Relaxed structures: TiAl5

In TiAl5, every Ti atom was replaced by Nb, Mo or Ta. Each began in the structure of TiAl5, and the atoms and the lattice relaxed within its symmetry.

TiAl5 (Amm2), relaxed in r2SCAN (our DFT code):
{"group": "Amm2", "cell": {"a": 4.655, "b": 2.808, "c": 14.635}, "sites": [["Al", "2a", 0, 0, 0.1127], ["Al", "2a", 0, 0, 0.4462], ["Al", "2a", 0, 0, 0.7773], ["Al", "2b", 0.5, 0, 0.5567], ["Al", "2b", 0.5, 0, 0.8858], ["Ti", "2b", 0.5, 0, 0.2212]]}

TiAl5 (Amm2), relaxed in PBEsol (our DFT code):
{"group": "Amm2", "cell": {"a": 4.66, "b": 2.81, "c": 14.641}, "sites": [["Al", "2a", 0, 0, 0.1129], ["Al", "2a", 0, 0, 0.4464], ["Al", "2a", 0, 0, 0.7767], ["Al", "2b", 0.5, 0, 0.5576], ["Al", "2b", 0.5, 0, 0.8852], ["Ti", "2b", 0.5, 0, 0.2211]]}

TiAl5 (Amm2), relaxed in LDA (VASP):
{"group": "Amm2", "cell": {"a": 4.625, "b": 2.789, "c": 14.551}, "sites": [["Al", "2a", 0, 0, 0.1133], ["Al", "2a", 0, 0, 0.4465], ["Al", "2a", 0, 0, 0.7767], ["Al", "2b", 0.5, 0, 0.5578], ["Al", "2b", 0.5, 0, 0.8847], ["Ti", "2b", 0.5, 0, 0.221]]}

TiAl5 (Amm2), relaxed in SOGGA11 (VASP):
{"group": "Amm2", "cell": {"a": 4.792, "b": 2.851, "c": 14.827}, "sites": [["Al", "2a", 0, 0, 0.1125], ["Al", "2a", 0, 0, 0.4466], ["Al", "2a", 0, 0, 0.7773], ["Al", "2b", 0.5, 0, 0.5566], ["Al", "2b", 0.5, 0, 0.8862], ["Ti", "2b", 0.5, 0, 0.2208]]}

TiAl5 (Amm2), relaxed in SCAN (VASP):
{"group": "Amm2", "cell": {"a": 4.689, "b": 2.8, "c": 14.638}, "sites": [["Al", "2a", 0, 0, 0.1127], ["Al", "2a", 0, 0, 0.4471], ["Al", "2a", 0, 0, 0.7769], ["Al", "2b", 0.5, 0, 0.5574], ["Al", "2b", 0.5, 0, 0.8846], ["Ti", "2b", 0.5, 0, 0.2213]]}

TiAl5 (Amm2), relaxed in HSE03 (our DFT code):
{"group": "Amm2", "cell": {"a": 4.669, "b": 2.823, "c": 14.684}, "sites": [["Al", "2a", 0, 0, 0.113], ["Al", "2a", 0, 0, 0.4467], ["Al", "2a", 0, 0, 0.7766], ["Al", "2b", 0.5, 0, 0.5576], ["Al", "2b", 0.5, 0, 0.885], ["Ti", "2b", 0.5, 0, 0.2212]]}

TiAl5 (Amm2), relaxed in HSE06 (our DFT code):
{"group": "Amm2", "cell": {"a": 4.666, "b": 2.821, "c": 14.676}, "sites": [["Al", "2a", 0, 0, 0.113], ["Al", "2a", 0, 0, 0.4467], ["Al", "2a", 0, 0, 0.7765], ["Al", "2b", 0.5, 0, 0.5577], ["Al", "2b", 0.5, 0, 0.8849], ["Ti", "2b", 0.5, 0, 0.2212]]}

TiAl5 (Amm2), relaxed in WC (SIESTA):
{"group": "Amm2", "cell": {"a": 4.684, "b": 2.809, "c": 14.654}, "sites": [["Al", "2a", 0, 0, 0.1128], ["Al", "2a", 0, 0, 0.4464], ["Al", "2a", 0, 0, 0.7771], ["Al", "2b", 0.5, 0, 0.557], ["Al", "2b", 0.5, 0, 0.8856], ["Ti", "2b", 0.5, 0, 0.2211]]}

NbAl5 (Amm2), relaxed in PBEsol (our DFT code):
{"group": "Amm2", "cell": {"a": 4.689, "b": 2.835, "c": 14.581}, "sites": [["Al", "2a", 0, 0, 0.1125], ["Al", "2a", 0, 0, 0.4468], ["Al", "2a", 0, 0, 0.7784], ["Al", "2b", 0.5, 0, 0.5556], ["Al", "2b", 0.5, 0, 0.8871], ["Nb", "2b", 0.5, 0, 0.2197]]}

NbAl5 (Amm2), relaxed in LDA (VASP):
{"group": "Amm2", "cell": {"a": 4.666, "b": 2.823, "c": 14.485}, "sites": [["Al", "2a", 0, 0, 0.2214], ["Al", "2a", 0, 0, 0.5532], ["Al", "2a", 0, 0, 0.8876], ["Al", "2b", 0.5, 0, 0.1128], ["Al", "2b", 0.5, 0, 0.4446], ["Nb", "2b", 0.5, 0, 0.7804]]}

NbAl5 (Amm2), relaxed in SOGGA11 (VASP):
{"group": "Amm2", "cell": {"a": 4.772, "b": 2.859, "c": 14.717}, "sites": [["Al", "2a", 0, 0, 0.2216], ["Al", "2a", 0, 0, 0.5528], ["Al", "2a", 0, 0, 0.8869], ["Al", "2b", 0.5, 0, 0.1134], ["Al", "2b", 0.5, 0, 0.4443], ["Nb", "2b", 0.5, 0, 0.7811]]}

NbAl5 (Amm2), relaxed in SCAN (VASP):
{"group": "Amm2", "cell": {"a": 4.717, "b": 2.834, "c": 14.556}, "sites": [["Al", "2a", 0, 0, 0.2206], ["Al", "2a", 0, 0, 0.5526], ["Al", "2a", 0, 0, 0.8876], ["Al", "2b", 0.5, 0, 0.1132], ["Al", "2b", 0.5, 0, 0.4454], ["Nb", "2b", 0.5, 0, 0.7807]]}

NbAl5 (Amm2), relaxed in HSE03 (our DFT code):
{"group": "Amm2", "cell": {"a": 4.681, "b": 2.855, "c": 14.642}, "sites": [["Al", "2a", 0, 0, 0.2219], ["Al", "2a", 0, 0, 0.5531], ["Al", "2a", 0, 0, 0.8869], ["Al", "2b", 0.5, 0, 0.1134], ["Al", "2b", 0.5, 0, 0.4439], ["Nb", "2b", 0.5, 0, 0.7808]]}

NbAl5 (Amm2), relaxed in HSE06 (our DFT code):
{"group": "Amm2", "cell": {"a": 4.678, "b": 2.854, "c": 14.63}, "sites": [["Al", "2a", 0, 0, 0.1132], ["Al", "2a", 0, 0, 0.4469], ["Al", "2a", 0, 0, 0.7781], ["Al", "2b", 0.5, 0, 0.5561], ["Al", "2b", 0.5, 0, 0.8866], ["Nb", "2b", 0.5, 0, 0.2191]]}

NbAl5 (Amm2), relaxed in WC (SIESTA):
{"group": "Amm2", "cell": {"a": 4.705, "b": 2.836, "c": 14.595}, "sites": [["Al", "2a", 0, 0, 0.2213], ["Al", "2a", 0, 0, 0.5533], ["Al", "2a", 0, 0, 0.8875], ["Al", "2b", 0.5, 0, 0.1125], ["Al", "2b", 0.5, 0, 0.4449], ["Nb", "2b", 0.5, 0, 0.7804]]}

MoAl5 (Amm2), relaxed in PBEsol (our DFT code):
{"group": "Amm2", "cell": {"a": 4.602, "b": 2.81, "c": 14.326}, "sites": [["Al", "2a", 0, 0, 0.1142], ["Al", "2a", 0, 0, 0.4473], ["Al", "2a", 0, 0, 0.7775], ["Al", "2b", 0.5, 0, 0.5576], ["Al", "2b", 0.5, 0, 0.8845], ["Mo", "2b", 0.5, 0, 0.219]]}

MoAl5 (Amm2), relaxed in LDA (VASP):
{"group": "Amm2", "cell": {"a": 4.576, "b": 2.794, "c": 14.232}, "sites": [["Al", "2a", 0, 0, 0.1142], ["Al", "2a", 0, 0, 0.4472], ["Al", "2a", 0, 0, 0.7775], ["Al", "2b", 0.5, 0, 0.5575], ["Al", "2b", 0.5, 0, 0.8845], ["Mo", "2b", 0.5, 0, 0.219]]}

MoAl5 (Amm2), relaxed in SOGGA11 (VASP):
{"group": "Amm2", "cell": {"a": 4.659, "b": 2.842, "c": 14.453}, "sites": [["Al", "2a", 0, 0, 0.2226], ["Al", "2a", 0, 0, 0.5523], ["Al", "2a", 0, 0, 0.8853], ["Al", "2b", 0.5, 0, 0.1163], ["Al", "2b", 0.5, 0, 0.4419], ["Mo", "2b", 0.5, 0, 0.7817]]}

MoAl5 (Amm2), relaxed in SCAN (VASP):
{"group": "Amm2", "cell": {"a": 4.617, "b": 2.803, "c": 14.286}, "sites": [["Al", "2a", 0, 0, 0.1139], ["Al", "2a", 0, 0, 0.4476], ["Al", "2a", 0, 0, 0.7783], ["Al", "2b", 0.5, 0, 0.5568], ["Al", "2b", 0.5, 0, 0.8843], ["Mo", "2b", 0.5, 0, 0.2191]]}

MoAl5 (Amm2), relaxed in HSE03 (our DFT code):
{"group": "Amm2", "cell": {"a": 4.573, "b": 2.836, "c": 14.345}, "sites": [["Al", "2a", 0, 0, 0.1146], ["Al", "2a", 0, 0, 0.4476], ["Al", "2a", 0, 0, 0.7771], ["Al", "2b", 0.5, 0, 0.5581], ["Al", "2b", 0.5, 0, 0.8838], ["Mo", "2b", 0.5, 0, 0.2188]]}

MoAl5 (Amm2), relaxed in HSE06 (our DFT code):
{"group": "Amm2", "cell": {"a": 4.57, "b": 2.835, "c": 14.331}, "sites": [["Al", "2a", 0, 0, 0.2229], ["Al", "2a", 0, 0, 0.5524], ["Al", "2a", 0, 0, 0.8853], ["Al", "2b", 0.5, 0, 0.1163], ["Al", "2b", 0.5, 0, 0.4419], ["Mo", "2b", 0.5, 0, 0.7813]]}

MoAl5 (Amm2), relaxed in WC (SIESTA):
{"group": "Amm2", "cell": {"a": 4.624, "b": 2.812, "c": 14.35}, "sites": [["Al", "2a", 0, 0, 0.2221], ["Al", "2a", 0, 0, 0.5528], ["Al", "2a", 0, 0, 0.886], ["Al", "2b", 0.5, 0, 0.1148], ["Al", "2b", 0.5, 0, 0.4432], ["Mo", "2b", 0.5, 0, 0.7811]]}

TaAl5 (Amm2), relaxed in r2SCAN (our DFT code):
{"group": "Amm2", "cell": {"a": 4.692, "b": 2.823, "c": 14.569}, "sites": [["Al", "2a", 0, 0, 0.1121], ["Al", "2a", 0, 0, 0.4469], ["Al", "2a", 0, 0, 0.7787], ["Al", "2b", 0.5, 0, 0.555], ["Al", "2b", 0.5, 0, 0.8876], ["Ta", "2b", 0.5, 0, 0.2198]]}

TaAl5 (Amm2), relaxed in PBEsol (our DFT code):
{"group": "Amm2", "cell": {"a": 4.696, "b": 2.826, "c": 14.572}, "sites": [["Al", "2a", 0, 0, 0.1123], ["Al", "2a", 0, 0, 0.447], ["Al", "2a", 0, 0, 0.7782], ["Al", "2b", 0.5, 0, 0.5556], ["Al", "2b", 0.5, 0, 0.8872], ["Ta", "2b", 0.5, 0, 0.2197]]}

TaAl5 (Amm2), relaxed in LDA (VASP):
{"group": "Amm2", "cell": {"a": 4.672, "b": 2.809, "c": 14.471}, "sites": [["Al", "2a", 0, 0, 0.1124], ["Al", "2a", 0, 0, 0.4469], ["Al", "2a", 0, 0, 0.7782], ["Al", "2b", 0.5, 0, 0.5555], ["Al", "2b", 0.5, 0, 0.8873], ["Ta", "2b", 0.5, 0, 0.2197]]}

TaAl5 (Amm2), relaxed in SOGGA11 (VASP):
{"group": "Amm2", "cell": {"a": 4.796, "b": 2.861, "c": 14.748}, "sites": [["Al", "2a", 0, 0, 0.1127], ["Al", "2a", 0, 0, 0.4475], ["Al", "2a", 0, 0, 0.7784], ["Al", "2b", 0.5, 0, 0.5551], ["Al", "2b", 0.5, 0, 0.8874], ["Ta", "2b", 0.5, 0, 0.219]]}

TaAl5 (Amm2), relaxed in SCAN (VASP):
{"group": "Amm2", "cell": {"a": 4.71, "b": 2.81, "c": 14.526}, "sites": [["Al", "2a", 0, 0, 0.1126], ["Al", "2a", 0, 0, 0.4475], ["Al", "2a", 0, 0, 0.7789], ["Al", "2b", 0.5, 0, 0.555], ["Al", "2b", 0.5, 0, 0.8864], ["Ta", "2b", 0.5, 0, 0.2195]]}

TaAl5 (Amm2), relaxed in HSE03 (our DFT code):
{"group": "Amm2", "cell": {"a": 4.679, "b": 2.849, "c": 14.666}, "sites": [["Al", "2a", 0, 0, 0.1127], ["Al", "2a", 0, 0, 0.447], ["Al", "2a", 0, 0, 0.7779], ["Al", "2b", 0.5, 0, 0.5564], ["Al", "2b", 0.5, 0, 0.8867], ["Ta", "2b", 0.5, 0, 0.2193]]}

TaAl5 (Amm2), relaxed in HSE06 (our DFT code):
{"group": "Amm2", "cell": {"a": 4.676, "b": 2.848, "c": 14.652}, "sites": [["Al", "2a", 0, 0, 0.2221], ["Al", "2a", 0, 0, 0.553], ["Al", "2a", 0, 0, 0.8873], ["Al", "2b", 0.5, 0, 0.1134], ["Al", "2b", 0.5, 0, 0.4436], ["Ta", "2b", 0.5, 0, 0.7808]]}

TaAl5 (Amm2), relaxed in WC (SIESTA):
{"group": "Amm2", "cell": {"a": 4.71, "b": 2.825, "c": 14.581}, "sites": [["Al", "2a", 0, 0, 0.1124], ["Al", "2a", 0, 0, 0.4469], ["Al", "2a", 0, 0, 0.7784], ["Al", "2b", 0.5, 0, 0.5552], ["Al", "2b", 0.5, 0, 0.8875], ["Ta", "2b", 0.5, 0, 0.2196]]}
